Relaxed structures: Hf3TiN4

In Hf3TiN4, every Ti atom was replaced by Zr or Mo. Each began in the structure of Hf3TiN4, and the atoms and the lattice relaxed within its symmetry.

Hf3TiN4 (Cmmm), relaxed in PBEsol (our DFT code):
{"group": "Cmmm", "cell": {"a": 6.263, "b": 8.881, "c": 3.148}, "sites": [["Hf", "2b", 0, 0.5, 0], ["Hf", "4f", 0.25, 0.25, 0.5], ["N", "4h", 0.2447, 0, 0.5], ["N", "4i", 0, 0.2474, 0], ["Ti", "2a", 0, 0, 0]]}

Hf3TiN4 (Cmmm), relaxed in r2SCAN+D3(BJ)-ATM (our DFT code):
{"group": "Cmmm", "cell": {"a": 6.288, "b": 8.915, "c": 3.161}, "sites": [["Hf", "2b", 0, 0.5, 0], ["Hf", "4f", 0.25, 0.25, 0.5], ["N", "4h", 0.2463, 0, 0.5], ["N", "4i", 0, 0.2482, 0], ["Ti", "2a", 0, 0, 0]]}

Hf3TiN4 (Cmmm), relaxed in PBE (CP2K):
{"group": "Cmmm", "cell": {"a": 6.292, "b": 8.927, "c": 3.169}, "sites": [["Hf", "2b", 0, 0.5, 0], ["Hf", "4f", 0.25, 0.25, 0.5], ["N", "4h", 0.2497, 0, 0.5], ["N", "4i", 0, 0.2501, 0], ["Ti", "2a", 0, 0, 0]]}

Hf3ZrN4 (Cmmm), relaxed in r2SCAN+D3(BJ)-ATM (our DFT code):
{"group": "Cmmm", "cell": {"a": 6.413, "b": 9.067, "c": 3.204}, "sites": [["Hf", "2b", 0, 0.5, 0], ["Hf", "4f", 0.25, 0.25, 0.5], ["N", "4h", 0.2425, 0.5, 0.5], ["N", "4i", 0, 0.2537, 0], ["Zr", "2a", 0, 0, 0]]}

Hf3ZrN4 (Cmmm), relaxed in PBE (CP2K):
{"group": "Cmmm", "cell": {"a": 6.418, "b": 9.073, "c": 3.207}, "sites": [["Hf", "2b", 0, 0.5, 0], ["Hf", "4f", 0.25, 0.25, 0.5], ["N", "4h", 0.2398, 0.5, 0.5], ["N", "4i", 0, 0.2552, 0], ["Zr", "2a", 0, 0, 0]]}

Hf3MoN4 (Cmmm), relaxed in r2SCAN+D3(BJ)-ATM (our DFT code):
{"group": "Cmmm", "cell": {"a": 6.301, "b": 8.952, "c": 3.18}, "sites": [["Hf", "2b", 0, 0.5, 0], ["Hf", "4f", 0.25, 0.25, 0.5], ["Mo", "2a", 0, 0, 0], ["N", "4h", 0.2405, 0.5, 0.5], ["N", "4i", 0, 0.2569, 0]]}

Hf3MoN4 (Cmmm), relaxed in PBE (CP2K):
{"group": "Cmmm", "cell": {"a": 6.291, "b": 8.949, "c": 3.185}, "sites": [["Hf", "2b", 0, 0.5, 0], ["Hf", "4f", 0.25, 0.25, 0.5], ["Mo", "2a", 0, 0, 0], ["N", "4h", 0.2398, 0.5, 0.5], ["N", "4i", 0, 0.2571, 0]]}

Hf3ZrN4 (Cmmm), held on the lattice of Hf3TiN4, relaxed in PBEsol (our DFT code):
{"group": "Cmmm", "cell": {"a": 6.263, "b": 8.881, "c": 3.148}, "sites": [["Hf", "2b", 0, 0.5, 0], ["Hf", "4f", 0.25, 0.25, 0.5], ["N", "4h", 0.2448, 0.5, 0.5], ["N", "4i", 0, 0.2526, 0], ["Zr", "2a", 0, 0, 0]]}

Hf3ZrN4 (Cmmm), held on the lattice of Hf3TiN4, relaxed in r2SCAN+D3(BJ)-ATM (our DFT code):
{"group": "Cmmm", "cell": {"a": 6.288, "b": 8.915, "c": 3.161}, "sites": [["Hf", "2b", 0, 0.5, 0], ["Hf", "4f", 0.25, 0.25, 0.5], ["N", "4h", 0.2435, 0.5, 0.5], ["N", "4i", 0, 0.2532, 0], ["Zr", "2a", 0, 0, 0]]}

Hf3ZrN4 (Cmmm), held on the lattice of Hf3TiN4, relaxed in PBE (CP2K):
{"group": "Cmmm", "cell": {"a": 6.292, "b": 8.928, "c": 3.169}, "sites": [["Hf", "2b", 0, 0.5, 0], ["Hf", "4f", 0.25, 0.25, 0.5], ["N", "4h", 0.2408, 0.5, 0.5], ["N", "4i", 0, 0.2547, 0], ["Zr", "2a", 0, 0, 0]]}
